Relaxed structures: ScGaN2

One point defect at a time was put into ScGaN2: N vacancy (next to 3 Ga and 1 Sc); Ga vacancy. The perfect cell has 36 atoms. Its lattice was held, and the atoms relaxed.

A neutral N vacancy (next to 3 Ga and 1 Sc) in ScGaN2 (P3m1), 36-atom cell, relaxed in PBEsol (VASP):
{"group": "R3m", "cell": {"a": 10.076, "c": 15.705}, "sites": [["Ga", "9b", 0.2196, 0.1098, 0.9448], ["Ga", "9b", 0.2206, 0.4411, 0.9417], ["Ga", "9b", 0.2218, 0.1109, 0.6106], ["N", "3a", 0, 0, 0.5759], ["N", "3a", 0, 0, 0.9079], ["N", "9b", 0.2174, 0.1087, 0.0693], ["N", "9b", 0.2212, 0.1106, 0.3987], ["N", "9b", 0.2219, 0.4439, 0.4009], ["N", "18c", 0.0005, 0.3367, 0.2427], ["Sc", "3a", 0, 0, 0.1162], ["Sc", "3a", 0, 0, 0.4401], ["Sc", "3a", 0, 0, 0.7727], ["Sc", "18c", 0.0003, 0.3342, 0.7733]]}

A neutral Ga vacancy in ScGaN2 (P3m1), 36-atom cell, spin-polarized, relaxed in PBEsol (VASP):
{"group": "R3m", "cell": {"a": 10.076, "c": 15.705}, "sites": [["Ga", "3a", 0, 0, 0.4983], ["Ga", "3a", 0, 0, 0.8332], ["Ga", "18c", 0.0049, 0.3342, 0.5009], ["N", "3a", 0, 0, 0.2951], ["N", "3a", 0, 0, 0.6227], ["N", "3a", 0, 0, 0.9568], ["N", "9b", 0.0715, 0.5357, 0.7935], ["N", "9b", 0.1108, 0.2215, 0.7994], ["N", "9b", 0.1111, 0.2222, 0.4646], ["N", "18c", 0.0015, 0.3334, 0.6236], ["Sc", "9b", 0.1108, 0.2216, 0.6634], ["Sc", "9b", 0.1108, 0.2217, 0.3277], ["Sc", "9b", 0.1109, 0.2219, 0.9951]]}
